Relaxed structures: Y3ZrRh4

One point defect at a time was put into Y3ZrRh4: Y vacancy (14-fold site); Zr vacancy; Rh vacancy (8-fold site). The perfect cell has 32 atoms. Its lattice was held, and the atoms relaxed.

Y3ZrRh4 (P4/mmm), relaxed in r2SCAN:
{"group": "P4/mmm", "cell": {"a": 3.351, "c": 13.83}, "sites": [["Rh", "2h", 0.5, 0.5, 0.128], ["Rh", "2h", 0.5, 0.5, 0.3903], ["Y", "1a", 0, 0, 0], ["Y", "2g", 0, 0, 0.2532], ["Zr", "1b", 0, 0, 0.5]]}

Y3ZrRh4 (P4/mmm), relaxed in PBEsol:
{"group": "P4/mmm", "cell": {"a": 3.32, "c": 13.705}, "sites": [["Rh", "2h", 0.5, 0.5, 0.1278], ["Rh", "2h", 0.5, 0.5, 0.3898], ["Y", "1a", 0, 0, 0], ["Y", "2g", 0, 0, 0.2531], ["Zr", "1b", 0, 0, 0.5]]}

A neutral Y vacancy (14-fold site) in Y3ZrRh4 (P4/mmm), 32-atom cell, relaxed in r2SCAN:
{"group": "I4mm", "cell": {"a": 6.703, "c": 27.66}, "sites": [["Rh", "8c", 0.2421, 0.2421, 0.6954], ["Rh", "8c", 0.2433, 0.2433, 0.5637], ["Rh", "8c", 0.246, 0.246, 0.3046], ["Rh", "8c", 0.2473, 0.2473, 0.9365], ["Y", "2a", 0, 0, 0.0095], ["Y", "2a", 0, 0, 0.3715], ["Y", "2a", 0, 0, 0.4995], ["Y", "2a", 0, 0, 0.6254], ["Y", "2a", 0, 0, 0.8753], ["Y", "4b", 0, 0.5, 0.0003], ["Y", "4b", 0, 0.5, 0.1263], ["Y", "4b", 0, 0.5, 0.3736], ["Zr", "2a", 0, 0, 0.2415], ["Zr", "2a", 0, 0, 0.7505], ["Zr", "4b", 0, 0.5, 0.2497]]}

A neutral Y vacancy (14-fold site) in Y3ZrRh4 (P4/mmm), 32-atom cell, relaxed in PBEsol:
{"group": "I4mm", "cell": {"a": 6.64, "c": 27.411}, "sites": [["Rh", "8c", 0.2424, 0.2424, 0.6951], ["Rh", "8c", 0.2436, 0.2436, 0.5637], ["Rh", "8c", 0.2456, 0.2456, 0.3047], ["Rh", "8c", 0.2472, 0.2472, 0.9366], ["Y", "2a", 0, 0, 0.0091], ["Y", "2a", 0, 0, 0.3719], ["Y", "2a", 0, 0, 0.4996], ["Y", "2a", 0, 0, 0.6256], ["Y", "2a", 0, 0, 0.8751], ["Y", "4b", 0, 0.5, 0.0004], ["Y", "4b", 0, 0.5, 0.1262], ["Y", "4b", 0, 0.5, 0.3736], ["Zr", "2a", 0, 0, 0.2416], ["Zr", "2a", 0, 0, 0.7506], ["Zr", "4b", 0, 0.5, 0.2496]]}

A neutral Zr vacancy in Y3ZrRh4 (P4/mmm), 32-atom cell, relaxed in r2SCAN:
{"group": "I4/mmm", "cell": {"a": 6.703, "c": 27.66}, "sites": [["Rh", "16m", 0.24, 0.24, 0.4446], ["Rh", "16m", 0.2464, 0.2464, 0.1851], ["Y", "4d", 0, 0.5, 0.25], ["Y", "4e", 0, 0, 0.1121], ["Y", "4e", 0, 0, 0.248], ["Y", "4e", 0, 0, 0.3764], ["Y", "8g", 0, 0.5, 0.1232], ["Zr", "2b", 0, 0, 0.5], ["Zr", "4c", 0, 0.5, 0]]}

A neutral Zr vacancy in Y3ZrRh4 (P4/mmm), 32-atom cell, relaxed in PBEsol:
{"group": "I4/mmm", "cell": {"a": 6.64, "c": 27.411}, "sites": [["Rh", "16m", 0.2408, 0.2408, 0.4445], ["Rh", "16m", 0.2462, 0.2462, 0.1852], ["Y", "4d", 0, 0.5, 0.25], ["Y", "4e", 0, 0, 0.1128], ["Y", "4e", 0, 0, 0.2484], ["Y", "4e", 0, 0, 0.3764], ["Y", "8g", 0, 0.5, 0.1231], ["Zr", "2b", 0, 0, 0.5], ["Zr", "4c", 0, 0.5, 0]]}

A neutral Rh vacancy (8-fold site) in Y3ZrRh4 (P4/mmm), 32-atom cell, relaxed in r2SCAN:
{"group": "I4mm", "cell": {"a": 6.703, "c": 27.66}, "sites": [["Rh", "2a", 0, 0, 0.0531], ["Rh", "2a", 0, 0, 0.1858], ["Rh", "2a", 0, 0, 0.446], ["Rh", "2a", 0, 0, 0.556], ["Rh", "2a", 0, 0, 0.6873], ["Rh", "2a", 0, 0, 0.8145], ["Rh", "2a", 0, 0, 0.9424], ["Rh", "4b", 0, 0.5, 0.055], ["Rh", "4b", 0, 0.5, 0.1863], ["Rh", "4b", 0, 0.5, 0.3141], ["Rh", "4b", 0, 0.5, 0.4454], ["Y", "8c", 0.2491, 0.2491, 0.3765], ["Y", "8c", 0.2498, 0.2498, 0.2499], ["Y", "8c", 0.25, 0.25, 0.1236], ["Zr", "8c", 0.2498, 0.2498, 0.9998]]}

A neutral Rh vacancy (8-fold site) in Y3ZrRh4 (P4/mmm), 32-atom cell, relaxed in PBEsol:
{"group": "I4mm", "cell": {"a": 6.64, "c": 27.411}, "sites": [["Rh", "2a", 0, 0, 0.0536], ["Rh", "2a", 0, 0, 0.1856], ["Rh", "2a", 0, 0, 0.4458], ["Rh", "2a", 0, 0, 0.5561], ["Rh", "2a", 0, 0, 0.6875], ["Rh", "2a", 0, 0, 0.8145], ["Rh", "2a", 0, 0, 0.9423], ["Rh", "4b", 0, 0.5, 0.0552], ["Rh", "4b", 0, 0.5, 0.1864], ["Rh", "4b", 0, 0.5, 0.314], ["Rh", "4b", 0, 0.5, 0.4451], ["Y", "8c", 0.249, 0.249, 0.3764], ["Y", "8c", 0.2496, 0.2496, 0.25], ["Y", "8c", 0.25, 0.25, 0.6236], ["Zr", "8c", 0.2498, 0.2498, 0.9998]]}
